Computed properties of Nb4AgAlC2 (P-6m2)

Nb4AgAlC2 was built from Nb4ZnAlC2 (P-6m2) by replacing Zn by Ag.

How was it computed?
Structure relaxed by r2SCAN in the program VASP. Relaxed separately: PBEsol (VASP) and the machine-learned potential PET-OMat-S.

Computing times, on virtual CPUs of a shared Intel Xeon server
Method | k-points | One run
r2SCAN (VASP) | 13×13×3 | not given
PBEsol (VASP) | 13×13×3 | not given
TPSS (Quantum ESPRESSO) | 13×13×3 | 11 min on 8 CPUs
PET-OMat-S | n/a | under 1 s on 1 CPU
PBEsol+DMFT (w2dynamics) | 16×16×4 | not given
One run is the wall time to compute the 8-atom cell from scratch, at fixed geometry with those k-points, plus any analysis of its bands, orbitals and charges, which differs between methods. DMFT's k-points and times are for primitive cells, which can have fewer atoms, and one run covers its bands and all the iterations of its loop.

The formation energy's elemental references include diamond-cubic C. Optical values are for the mean permittivity over polarisations, from direct transitions, broadened by 0.1 eV or more, and lack excitons, local fields and phonons. They have a k-mesh of their own (20×20×4), which can leave them a few per cent off. Free electrons have Gaussian fillings of 0.2 eV here, and an assumed damping of 0.1 eV. In tests on known metals, the reflectance of orange or red light was typically 5 points off, but up to 30 in coloured ones such as copper and gold. In tests on known crystals, the index and extinction at 193 nm were typically 0.1 off, and at times 0.6. The density of states is a broadened average over interpolated bands, and can be 20% or more from the value at the Fermi level itself.

Where are the atoms?
The crystal is hexagonal (P-6m2). Its primitive cell in extended XYZ format, in Å:
8
Lattice="3.1245 0 0 -1.5623 2.7059 0 0 0 14.0781" pbc="T T T"
C 1.562 0.902 3.552
C 1.562 0.902 10.526
Al 0 1.804 7.039
Ag 0 0 0
Nb 0 0 4.794
Nb 0 0 9.284
Nb 0 1.804 2.369
Nb 0 1.804 11.71

What does the calculation predict?
Formation energy (eV/atom): r2SCAN gives −0.464, PBEsol gives −0.442, PET-OMat-S gives −0.388
Volume per atom (Å³): r2SCAN gives 14.88, PBEsol gives 14.57, PET-OMat-S gives 15.15
Reflectance at 589 nm (%): r2SCAN gives 45.1, PBEsol gives 47.1
Refractive index at 589 nm: r2SCAN gives 2.96, PBEsol gives 3.27
Extinction coefficient at 193 nm: r2SCAN gives 2.14, PBEsol gives 2.27
Bulk modulus (GPa): PET-OMat-S gives 153
Density of states at E_F (states/eV per atom): r2SCAN gives 0.46, PBEsol gives 0.45

It has no band gap in r2SCAN, and the states at the Fermi level are mainly Nb d. Dynamical mean-field theory (PBEsol+DMFT in w2dynamics; U = 3 eV and J = 0.48 eV on Nb d) describes the paramagnet at 600 K. Such results depend on U and J. The paramagnet is a Fermi liquid. It has a mass enhancement of 1.1 and no large unscreened d moment.

What is known of its stability?
At 0 K, PET-OMat-S finds no imaginary vibration in a supercell of 32 atoms.